Relaxed structures: Ba2Li2STeF2

In Ba2Li2STeF2, every Ba atom was replaced by Ca, Sr or Pb. Each began in the structure of Ba2Li2STeF2, and the atoms and the lattice relaxed within its symmetry.

Ba2Li2STeF2 (P4mm), relaxed in r2SCAN+rVV10 (VASP):
{"group": "P4mm", "cell": {"a": 4.322, "c": 9.393}, "sites": [["Ba", "1a", 0, 0, 0.0111], ["Ba", "1b", 0.5, 0.5, 0.3302], ["F", "2c", 0, 0.5, 0.1707], ["Li", "2c", 0, 0.5, 0.7025], ["S", "1b", 0.5, 0.5, 0.8442], ["Te", "1a", 0, 0, 0.5243]]}

Ba2Li2STeF2 (P4mm), relaxed in rev-vdW-DF2 (VASP):
{"group": "P4mm", "cell": {"a": 4.319, "c": 9.434}, "sites": [["Ba", "1a", 0, 0, 0.0106], ["Ba", "1b", 0.5, 0.5, 0.331], ["F", "2c", 0, 0.5, 0.1707], ["Li", "2c", 0, 0.5, 0.7026], ["S", "1b", 0.5, 0.5, 0.8443], ["Te", "1a", 0, 0, 0.5237]]}

Ba2Li2STeF2 (P4mm), relaxed in LDA (Quantum ESPRESSO):
{"group": "P4mm", "cell": {"a": 4.244, "c": 9.248}, "sites": [["Ba", "1a", 0, 0, 0.0093], ["Ba", "1b", 0.5, 0.5, 0.3314], ["F", "2c", 0, 0.5, 0.1705], ["Li", "2c", 0, 0.5, 0.7029], ["S", "1b", 0.5, 0.5, 0.8441], ["Te", "1a", 0, 0, 0.5246]]}

Ca2Li2STeF2 (P4mm), relaxed in LDA (Quantum ESPRESSO):
{"group": "P4mm", "cell": {"a": 3.889, "c": 8.709}, "sites": [["Ca", "1a", 0, 0, 0.0298], ["Ca", "1b", 0.5, 0.5, 0.3117], ["F", "2c", 0, 0.5, 0.1692], ["Li", "2c", 0, 0.5, 0.7054], ["S", "1b", 0.5, 0.5, 0.8672], ["Te", "1a", 0, 0, 0.4983]]}

Sr2Li2STeF2 (P4mm), relaxed in rev-vdW-DF2 (VASP) (doubtful: two programs disagree under rev-vdW-DF2):
{"group": "P4mm", "cell": {"a": 4.141, "c": 9.171}, "sites": [["F", "2c", 0, 0.5, 0.1702], ["Li", "2c", 0, 0.5, 0.7037], ["S", "1b", 0.5, 0.5, 0.8555], ["Sr", "1a", 0, 0, 0.0201], ["Sr", "1b", 0.5, 0.5, 0.3218], ["Te", "1a", 0, 0, 0.511]]}

Sr2Li2STeF2 (P4mm), relaxed in LDA (Quantum ESPRESSO):
{"group": "P4mm", "cell": {"a": 4.053, "c": 8.944}, "sites": [["F", "2c", 0, 0.5, 0.1703], ["Li", "2c", 0, 0.5, 0.7036], ["S", "1b", 0.5, 0.5, 0.8572], ["Sr", "1a", 0, 0, 0.0206], ["Sr", "1b", 0.5, 0.5, 0.3205], ["Te", "1a", 0, 0, 0.5102]]}

Pb2Li2STeF2 (P4mm), relaxed in rev-vdW-DF2 (VASP) (doubtful: two programs disagree under rev-vdW-DF2):
{"group": "P4mm", "cell": {"a": 4.137, "c": 9.279}, "sites": [["F", "2c", 0, 0.5, 0.1659], ["Li", "2c", 0, 0.5, 0.7084], ["Pb", "1a", 0, 0, 0.0151], ["Pb", "1b", 0.5, 0.5, 0.3366], ["S", "1b", 0.5, 0.5, 0.8485], ["Te", "1a", 0, 0, 0.5075]]}

Pb2Li2STeF2 (P4mm), relaxed in LDA (Quantum ESPRESSO):
{"group": "P4mm", "cell": {"a": 4.048, "c": 9.046}, "sites": [["F", "2c", 0, 0.5, 0.1658], ["Li", "2c", 0, 0.5, 0.7087], ["Pb", "1a", 0, 0, 0.0131], ["Pb", "1b", 0.5, 0.5, 0.335], ["S", "1b", 0.5, 0.5, 0.8518], ["Te", "1a", 0, 0, 0.5073]]}

Pb2Li2STeF2 (P4mm), held on the lattice of Ba2Li2STeF2, relaxed in r2SCAN+rVV10 (VASP):
{"group": "P4mm", "cell": {"a": 4.322, "c": 9.394}, "sites": [["F", "2c", 0, 0.5, 0.1654], ["Li", "2c", 0, 0.5, 0.7088], ["Pb", "1a", 0, 0, 0.0318], ["Pb", "1b", 0.5, 0.5, 0.3365], ["S", "1b", 0.5, 0.5, 0.8409], ["Te", "1a", 0, 0, 0.4987]]}

Pb2Li2STeF2 (P4mm), held on the lattice of Ba2Li2STeF2, relaxed in rev-vdW-DF2 (VASP):
{"group": "P4mm", "cell": {"a": 4.319, "c": 9.434}, "sites": [["F", "2c", 0, 0.5, 0.165], ["Li", "2c", 0, 0.5, 0.7093], ["Pb", "1a", 0, 0, 0.029], ["Pb", "1b", 0.5, 0.5, 0.3384], ["S", "1b", 0.5, 0.5, 0.8402], ["Te", "1a", 0, 0, 0.5]]}

Pb2Li2STeF2 (P4mm), held on the lattice of Ba2Li2STeF2, relaxed in LDA (Quantum ESPRESSO):
{"group": "P4mm", "cell": {"a": 4.244, "c": 9.248}, "sites": [["F", "2c", 0, 0.5, 0.1652], ["Li", "2c", 0, 0.5, 0.7096], ["Pb", "1a", 0, 0, 0.0292], ["Pb", "1b", 0.5, 0.5, 0.3357], ["S", "1b", 0.5, 0.5, 0.8436], ["Te", "1a", 0, 0, 0.4982]]}
